Relaxed structures: Cs2CaPbBr6

In Cs2CaPbBr6, every Cs atom was replaced by K, Rb or Tl. Each began in the structure of Cs2CaPbBr6, and the atoms and the lattice relaxed within its symmetry.

Cs2CaPbBr6 (Fm-3m), unstable to distortion according to a learned potential, relaxed in PBEsol (VASP):
{"group": "Fm-3m", "cell": {"a": 11.537}, "sites": [["Br", "24e", 0, 0, 0.2447], ["Ca", "4a", 0, 0, 0], ["Cs", "8c", 0.25, 0.25, 0.25], ["Pb", "4b", 0, 0, 0.5]]}

Cs2CaPbBr6 (Fm-3m), unstable to distortion according to a learned potential, relaxed in r2SCAN (VASP):
{"group": "Fm-3m", "cell": {"a": 11.664}, "sites": [["Br", "24e", 0, 0, 0.2448], ["Ca", "4a", 0, 0, 0], ["Cs", "8c", 0.25, 0.25, 0.25], ["Pb", "4b", 0, 0, 0.5]]}

Cs2CaPbBr6 (Fm-3m), unstable to distortion according to a learned potential, relaxed in B3LYP (VASP):
{"group": "Fm-3m", "cell": {"a": 11.905}, "sites": [["Br", "24e", 0, 0, 0.2444], ["Ca", "4a", 0, 0, 0], ["Cs", "8c", 0.25, 0.25, 0.25], ["Pb", "4b", 0, 0, 0.5]]}

K2CaPbBr6 (Fm-3m), unstable to distortion according to a learned potential, relaxed in PBEsol (VASP):
{"group": "Fm-3m", "cell": {"a": 11.485}, "sites": [["Br", "24e", 0, 0, 0.2447], ["Ca", "4a", 0, 0, 0], ["K", "8c", 0.25, 0.25, 0.25], ["Pb", "4b", 0, 0, 0.5]]}

K2CaPbBr6 (Fm-3m), unstable to distortion according to a learned potential, relaxed in r2SCAN (VASP):
{"group": "Fm-3m", "cell": {"a": 11.598}, "sites": [["Br", "24e", 0, 0, 0.2448], ["Ca", "4a", 0, 0, 0], ["K", "8c", 0.25, 0.25, 0.25], ["Pb", "4b", 0, 0, 0.5]]}

K2CaPbBr6 (Fm-3m), unstable to distortion according to a learned potential, relaxed in B3LYP (VASP):
{"group": "Fm-3m", "cell": {"a": 11.809}, "sites": [["Br", "24e", 0, 0, 0.2444], ["Ca", "4a", 0, 0, 0], ["K", "8c", 0.25, 0.25, 0.25], ["Pb", "4b", 0, 0, 0.5]]}

Rb2CaPbBr6 (Fm-3m), unstable to distortion according to a learned potential, relaxed in PBEsol (VASP):
{"group": "Fm-3m", "cell": {"a": 11.505}, "sites": [["Br", "24e", 0, 0, 0.2447], ["Ca", "4a", 0, 0, 0], ["Pb", "4b", 0, 0, 0.5], ["Rb", "8c", 0.25, 0.25, 0.25]]}

Rb2CaPbBr6 (Fm-3m), unstable to distortion according to a learned potential, relaxed in r2SCAN (VASP):
{"group": "Fm-3m", "cell": {"a": 11.619}, "sites": [["Br", "24e", 0, 0, 0.2448], ["Ca", "4a", 0, 0, 0], ["Pb", "4b", 0, 0, 0.5], ["Rb", "8c", 0.25, 0.25, 0.25]]}

Rb2CaPbBr6 (Fm-3m), unstable to distortion according to a learned potential, relaxed in B3LYP (VASP):
{"group": "Fm-3m", "cell": {"a": 11.842}, "sites": [["Br", "24e", 0, 0, 0.2444], ["Ca", "4a", 0, 0, 0], ["Pb", "4b", 0, 0, 0.5], ["Rb", "8c", 0.25, 0.25, 0.25]]}

Tl2CaPbBr6 (Fm-3m), unstable to distortion according to a learned potential, relaxed in PBEsol (VASP):
{"group": "Fm-3m", "cell": {"a": 11.403}, "sites": [["Br", "24e", 0, 0, 0.2446], ["Ca", "4a", 0, 0, 0], ["Pb", "4b", 0, 0, 0.5], ["Tl", "8c", 0.25, 0.25, 0.25]]}

Tl2CaPbBr6 (Fm-3m), unstable to distortion according to a learned potential, relaxed in r2SCAN (VASP):
{"group": "Fm-3m", "cell": {"a": 11.536}, "sites": [["Br", "24e", 0, 0, 0.2447], ["Ca", "4a", 0, 0, 0], ["Pb", "4b", 0, 0, 0.5], ["Tl", "8c", 0.25, 0.25, 0.25]]}

Tl2CaPbBr6 (Fm-3m), unstable to distortion according to a learned potential, relaxed in B3LYP (VASP):
{"group": "Fm-3m", "cell": {"a": 11.797}, "sites": [["Br", "24e", 0, 0, 0.2444], ["Ca", "4a", 0, 0, 0], ["Pb", "4b", 0, 0, 0.5], ["Tl", "8c", 0.25, 0.25, 0.25]]}

Rb2CaPbBr6 (Fm-3m), held on the lattice of Cs2CaPbBr6, relaxed in HSE06 (VASP):
{"group": "Fm-3m", "cell": {"a": 11.727}, "sites": [["Br", "24e", 0, 0, 0.245], ["Ca", "4a", 0, 0, 0], ["Pb", "4b", 0, 0, 0.5], ["Rb", "8c", 0.25, 0.25, 0.25]]}

Rb2CaPbBr6 (Fm-3m), held on the lattice of Cs2CaPbBr6, relaxed in PBEsol (VASP):
{"group": "Fm-3m", "cell": {"a": 11.537}, "sites": [["Br", "24e", 0, 0, 0.2448], ["Ca", "4a", 0, 0, 0], ["Pb", "4b", 0, 0, 0.5], ["Rb", "8c", 0.25, 0.25, 0.25]]}

Rb2CaPbBr6 (Fm-3m), held on the lattice of Cs2CaPbBr6, relaxed in r2SCAN (VASP):
{"group": "Fm-3m", "cell": {"a": 11.664}, "sites": [["Br", "24e", 0, 0, 0.2448], ["Ca", "4a", 0, 0, 0], ["Pb", "4b", 0, 0, 0.5], ["Rb", "8c", 0.25, 0.25, 0.25]]}

Rb2CaPbBr6 (Fm-3m), held on the lattice of Cs2CaPbBr6, relaxed in B3LYP (VASP):
{"group": "Fm-3m", "cell": {"a": 11.906}, "sites": [["Br", "24e", 0, 0, 0.2444], ["Ca", "4a", 0, 0, 0], ["Pb", "4b", 0, 0, 0.5], ["Rb", "8c", 0.25, 0.25, 0.25]]}
